Relaxed structures: FeF2

Films of FeF2 were cut with (001) or (010) faces. Each has the bulk's composition, and bare surfaces. The in-plane lattice was held at the bulk's, and all atoms relaxed.

FeF2 (Pbcn), spin-polarized, not the ground state, relaxed in PBEsol:
{"group": "Pbcn", "cell": {"a": 4.938, "b": 5.736, "c": 4.88}, "sites": [["F", "8d", 0.2479, 0.1387, 0.0968], ["Fe", "4c", 0, 0.1123, 0.75]]}

FeF2 (Pbcn), spin-polarized, not the ground state, relaxed in r2SCAN:
{"group": "Pbcn", "cell": {"a": 4.913, "b": 5.761, "c": 4.924}, "sites": [["F", "8d", 0.2482, 0.1371, 0.0967], ["Fe", "4c", 0, 0.1141, 0.75]]}

The (001) surface of FeF2 (Pbcn), 9.8 Å film, spin-polarized, not the ground state, relaxed in PBEsol:
24
Lattice="4.9382 0 0 0 5.7349 0 0 0 21.8188" pbc="T T F"
F 3.723 1.185 6.598
F 3.685 4.052 6.598
Fe 2.647 2.642 7.417
Fe 4.761 5.509 7.417
F 1.251 1.186 7.843
F 1.218 4.053 7.843
F 3.873 2.4 9.023
F 3.535 5.267 9.023
Fe 0.09 0.854 9.556
Fe 2.379 3.722 9.556
F 1.496 2.104 10.403
F 0.973 4.971 10.403
F 3.965 0.764 11.416
F 3.442 3.631 11.416
Fe 2.559 2.013 12.262
Fe 4.848 4.881 12.262
F 1.404 0.468 12.796
F 1.066 3.335 12.796
F 3.72 1.682 13.976
F 3.687 4.549 13.976
Fe 0.178 0.226 14.401
Fe 2.291 3.093 14.401
F 1.254 1.683 15.221
F 1.216 4.55 15.221

The (010) surface of FeF2 (Pbcn), 11.5 Å film, spin-polarized, not the ground state, relaxed in PBEsol:
24
Lattice="4.8812 0 0 0 4.9382 0 0 0 23.1953" pbc="T T F"
F 0.303 1.037 6.417
F 2.137 3.902 6.417
Fe 3.661 0 6.869
Fe 1.22 0 7.873
F 2.848 1.312 8.125
F 4.473 3.626 8.125
F 0.444 1.217 9.359
F 1.996 3.721 9.359
Fe 3.661 2.469 9.578
Fe 1.22 2.469 10.771
F 2.898 1.234 10.982
F 4.424 3.704 10.982
F 0.457 1.235 12.214
F 1.984 3.703 12.214
Fe 3.661 0 12.424
Fe 1.22 0 13.617
F 2.885 1.252 13.837
F 4.437 3.687 13.837
F 0.408 1.157 15.07
F 2.033 3.781 15.07
Fe 3.661 2.469 15.322
Fe 1.22 2.469 16.327
F 2.744 1.432 16.778
F 4.578 3.506 16.778

The (010) surface of FeF2 (Pbcn), 11.5 Å film, spin-polarized, not the ground state, relaxed in r2SCAN:
24
Lattice="4.9282 0 0 0 4.9098 0 0 0 23.1953" pbc="T T F"
F 0.347 0.964 6.436
F 2.118 3.946 6.436
Fe 3.696 0 6.507
F 2.831 1.308 7.852
F 4.562 3.602 7.852
Fe 1.232 0 8.057
Fe 3.696 2.455 9.266
F 0.48 1.264 9.469
F 1.984 3.646 9.469
F 2.949 1.287 10.799
F 4.443 3.622 10.799
Fe 1.232 2.455 11.007
Fe 3.696 0 12.188
F 0.485 1.168 12.396
F 1.979 3.742 12.396
F 2.944 1.191 13.727
F 4.449 3.719 13.727
Fe 1.232 0 13.929
Fe 3.696 2.455 15.138
F 0.367 1.147 15.343
F 2.097 3.763 15.343
Fe 1.232 2.455 16.688
F 2.811 1.491 16.759
F 4.582 3.418 16.759
